Relaxed structures: HfN

In HfN, every Hf atom was replaced by Zr or Nb. Each began in the structure of HfN, and the atoms and the lattice relaxed within its symmetry.

NbN (Fm-3m), held on the lattice of HfN, relaxed in PBE (VASP):
{"group": "Fm-3m", "cell": {"a": 4.534}, "sites": [["N", "4b", 0, 0, 0.5], ["Nb", "4a", 0, 0, 0]]}
